Computed properties of MgGe2O5 (Cmcm)

MgGe2O5 was built from MgTi2O5 (Cmcm) by replacing Ti by Ge.

Method
Structure relaxed by PBE in the program VASP. Also run on that structure: LAK (VASP). Relaxed separately: the machine-learned potential SevenNet-0.

Computing times, on virtual CPUs of a shared server
Method | k-points | One run
PBE (VASP) | 7×7×3 | 3.8 min on 2 CPUs
LAK (VASP) | 7×7×3 | 6.5 min on 2 CPUs
SevenNet-0 | n/a | under 1 s on 1 CPU
One run is the wall time to compute the 16-atom cell from scratch, at fixed geometry with those k-points, plus any analysis of its bands, orbitals and charges, which differs between methods.

Structure
The crystal is orthorhombic, Cmcm (No. 63), with a = 3.661 Å, b = 9.817 Å, c = 9.832 Å. Its sites are O 8f (0, 0.189, 0.056), 8f (0, 0.450, 0.112), 4c (0, 0.709, 1/4); Mg 4c (0, 0.306, 1/4); Ge 8f (0, 0.629, 0.064). Mg has 6 O at 1.96 to 2.23 Å; Ge has 6 O at 1.82 to 2.14 Å.

Properties
Band gap (eV): PBE gives 2.13, LAK gives 2.97
Formation energy (eV/atom): PBE gives −1.881, SevenNet-0 gives −1.926
Volume per atom (Å³): PBE gives 11.04, SevenNet-0 gives 11.03
Bulk modulus (GPa): SevenNet-0 gives 163
Harmonic-mean electron mass (m_e): PBE gives 0.286

In PBE the gap is indirect; the valence edge is mainly O p; the conduction edge is mainly Ge s and O s.

Stability
At 0 K, SevenNet-0 finds no imaginary vibration in a supercell of 64 atoms.